Relaxed structures: CoPtAg2Al4

In CoPtAg2Al4, every Co atom was replaced by Ru, Rh or Ir. Each began in the structure of CoPtAg2Al4, and the atoms and the lattice relaxed within its symmetry.

CoPtAg2Al4 (P4mm), spin-polarized, relaxed in HSE06:
{"group": "P4mm", "cell": {"a": 2.964, "c": 13.45}, "sites": [["Ag", "1b", 0.5, 0.5, 0.4795], ["Ag", "1b", 0.5, 0.5, 0.7571], ["Al", "1a", 0, 0, 0.1395], ["Al", "1a", 0, 0, 0.3397], ["Al", "1a", 0, 0, 0.6191], ["Al", "1a", 0, 0, 0.9019], ["Co", "1b", 0.5, 0.5, 0.2439], ["Pt", "1b", 0.5, 0.5, 0.0192]]}

RuPtAg2Al4 (P4mm), relaxed in HSE06:
{"group": "P4mm", "cell": {"a": 3.11, "c": 12.349}, "sites": [["Ag", "1b", 0.5, 0.5, 0.4892], ["Ag", "1b", 0.5, 0.5, 0.7596], ["Al", "1a", 0, 0, 0.1321], ["Al", "1a", 0, 0, 0.3488], ["Al", "1a", 0, 0, 0.6246], ["Al", "1a", 0, 0, 0.8964], ["Pt", "1b", 0.5, 0.5, 0.0045], ["Ru", "1b", 0.5, 0.5, 0.2447]]}

RhPtAg2Al4 (P4mm), relaxed in HSE06:
{"group": "P4mm", "cell": {"a": 3.033, "c": 13.164}, "sites": [["Ag", "1b", 0.5, 0.5, 0.4867], ["Ag", "1b", 0.5, 0.5, 0.7551], ["Al", "1a", 0, 0, 0.1319], ["Al", "1a", 0, 0, 0.3483], ["Al", "1a", 0, 0, 0.6207], ["Al", "1a", 0, 0, 0.8994], ["Pt", "1b", 0.5, 0.5, 0.0124], ["Rh", "1b", 0.5, 0.5, 0.2456]]}

IrPtAg2Al4 (P4mm), relaxed in HSE06:
{"group": "P4mm", "cell": {"a": 2.91, "c": 14.355}, "sites": [["Ag", "1b", 0.5, 0.5, 0.4899], ["Ag", "1b", 0.5, 0.5, 0.7592], ["Al", "1a", 0, 0, 0.1302], ["Al", "1a", 0, 0, 0.3488], ["Al", "1a", 0, 0, 0.6244], ["Al", "1a", 0, 0, 0.8958], ["Ir", "1b", 0.5, 0.5, 0.2409], ["Pt", "1b", 0.5, 0.5, 0.0109]]}
